Relaxed structures: Cr3Rh

In Cr3Rh, one Cr atom in 24 was replaced by Sc or Zr. All runs used one cell of 32 atoms, in which the atoms and the lattice relaxed.

Sc substituting for Cr in Cr3Rh (Pm-3n), 1 in 24, spin-polarized, relaxed in PBEsol (doubtful):
{"group": "I-4m2", "cell": {"a": 9.206, "c": 9.212}, "sites": [["Cr", "2a", 0, 0, 0], ["Cr", "2b", 0, 0, 0.5], ["Cr", "2c", 0, 0.5, 0.25], ["Cr", "4e", 0, 0, 0.2488], ["Cr", "4f", 0, 0.5, 0.0155], ["Cr", "16j", 0.1253, 0.251, 0.1242], ["Cr", "16j", 0.1262, 0.2452, 0.6229], ["Rh", "8i", 0, 0.2464, 0.8762], ["Rh", "8i", 0, 0.2495, 0.3736], ["Sc", "2d", 0, 0.5, 0.75]]}

Sc substituting for Cr in Cr3Rh (Pm-3n), 1 in 24, spin-polarized, relaxed in r2SCAN (doubtful):
{"group": "I-4m2", "cell": {"a": 9.633, "c": 9.479}, "sites": [["Cr", "2a", 0, 0, 0], ["Cr", "2b", 0, 0, 0.5], ["Cr", "2c", 0, 0.5, 0.25], ["Cr", "4e", 0, 0, 0.2475], ["Cr", "4f", 0, 0.5, 0.0147], ["Cr", "16j", 0.1317, 0.2431, 0.6236], ["Cr", "16j", 0.133, 0.248, 0.1255], ["Rh", "8i", 0, 0.2489, 0.88], ["Rh", "8i", 0, 0.2545, 0.371], ["Sc", "2d", 0, 0.5, 0.75]]}

Zr substituting for Cr in Cr3Rh (Pm-3n), 1 in 24, spin-polarized, relaxed in PBEsol (doubtful):
{"group": "I-4m2", "cell": {"a": 9.228, "c": 9.219}, "sites": [["Cr", "2a", 0, 0, 0], ["Cr", "2b", 0, 0, 0.5], ["Cr", "2c", 0, 0.5, 0.25], ["Cr", "4e", 0, 0, 0.2492], ["Cr", "4f", 0, 0.5, 0.0154], ["Cr", "16j", 0.1262, 0.2503, 0.125], ["Cr", "16j", 0.1273, 0.2434, 0.6217], ["Rh", "8i", 0, 0.2449, 0.8785], ["Rh", "8i", 0, 0.2508, 0.373], ["Zr", "2d", 0, 0.5, 0.75]]}

Zr substituting for Cr in Cr3Rh (Pm-3n), 1 in 24, spin-polarized, relaxed in r2SCAN (doubtful):
{"group": "I-4m2", "cell": {"a": 9.634, "c": 9.507}, "sites": [["Cr", "2a", 0, 0, 0], ["Cr", "2b", 0, 0, 0.5], ["Cr", "2c", 0, 0.5, 0.25], ["Cr", "4e", 0, 0, 0.2469], ["Cr", "4f", 0, 0.5, 0.0162], ["Cr", "16j", 0.1313, 0.2428, 0.6227], ["Cr", "16j", 0.1331, 0.248, 0.1252], ["Rh", "8i", 0, 0.2483, 0.8802], ["Rh", "8i", 0, 0.2544, 0.3698], ["Zr", "2d", 0, 0.5, 0.75]]}
